Relaxed structures: LiAgF4

Films of LiAgF4 with (001) faces were cut to different thicknesses. Each has the bulk's composition, and bare surfaces. Indices refer to the conventional cell of the ordered crystal (P21/c). The in-plane lattice was held at the bulk's, and all atoms relaxed.

LiAgF4 (P21/c), relaxed in PBEsol:
{"group": "P2_1/c", "cell": {"a": 5.383, "b": 7.402, "c": 9.003, "beta": 116.3}, "sites": [["Ag", "4e", 0.1066, 0.6668, 0.3932], ["F", "4e", 0.1114, 0.1958, 0.5284], ["F", "4e", 0.1804, 0.5119, 0.6974], ["F", "4e", 0.3284, 0.5316, 0.316], ["F", "4e", 0.4046, 0.6624, 0.9971], ["Li", "4e", 0.419, 0.0338, 0.6394]]}

The (001) surface of LiAgF4 (P21/c), 4.0 Å film, relaxed in PBEsol:
12
Lattice="5.385 0 0 0 7.4006 0 0 0 16.1519" pbc="T T F"
F 1.323 7.174 6.725
F 3.927 7.182 6.723
Ag 2.621 1.078 7.146
F 3.871 2.567 7.45
F 1.366 2.563 7.453
Li 2.616 4.101 7.797
Li 5.311 3.299 8.355
F 1.176 4.838 8.699
F 4.056 4.833 8.702
Ag 5.306 6.323 9.006
F 1.219 0.226 9.427
F 4 0.218 9.429

The (001) surface of LiAgF4 (P21/c), 8.1 Å film, relaxed in PBEsol:
24
Lattice="5.385 0 0 0 7.4006 0 0 0 20.1811" pbc="T T F"
F 1.455 0.636 6.462
F 3.944 7.032 6.943
Ag 2.972 1.178 7.423
F 2.11 2.88 7.895
F 1.856 5.627 8.113
F 4.81 4.612 8.198
F 4.445 1.794 8.508
Li 0.397 2.982 8.489
Li 3.044 4.346 8.686
Ag 0.242 6.234 8.903
F 1.202 0.331 9.638
F 4 6.752 9.789
F 0.524 3.052 10.393
F 3.322 4.032 10.543
Ag 4.282 2.533 11.278
Li 1.48 0.645 11.495
F 0.079 5.494 11.673
Li 4.126 6.682 11.692
F 5.099 0.912 11.983
F 2.667 1.927 12.068
F 2.414 6.58 12.286
Ag 1.552 4.878 12.758
F 0.58 3.332 13.238
F 3.069 4.337 13.719

The (001) surface of LiAgF4 (P21/c), 12.1 Å film, relaxed in PBEsol:
36
Lattice="5.385 0 0 0 7.4006 0 0 0 24.2102" pbc="T T F"
F 1.349 0.503 6.886
F 3.931 7.228 6.976
Ag 2.937 1.378 7.386
F 1.996 3.039 7.832
F 4.541 2.308 7.924
Li 0.293 3.662 8.244
F 4.32 5.018 8.631
F 1.463 5.463 8.632
Li 2.778 4.12 9.176
Ag 5.363 6.563 9.151
F 3.856 0.178 9.779
F 1.087 0.608 9.754
F 0.691 3.531 10.28
F 3.382 2.939 10.572
Li 2.456 0.684 11.087
Ag 5.033 2.317 11.337
F 2.557 6.262 11.798
F 5.282 5.733 11.986
F 1.223 1.667 12.224
F 3.948 1.138 12.412
Ag 1.472 5.084 12.873
Li 4.05 6.717 13.124
F 3.124 4.462 13.639
F 0.429 3.87 13.93
F 2.65 7.223 14.431
F 0.034 6.793 14.457
Li 3.728 3.281 15.034
Ag 1.143 0.838 15.059
F 5.043 1.937 15.578
F 2.185 2.382 15.579
Li 0.827 3.739 15.966
F 1.965 5.092 16.287
F 4.509 4.361 16.378
Ag 3.569 6.023 16.824
F 2.575 0.173 17.234
F 5.156 6.897 17.324
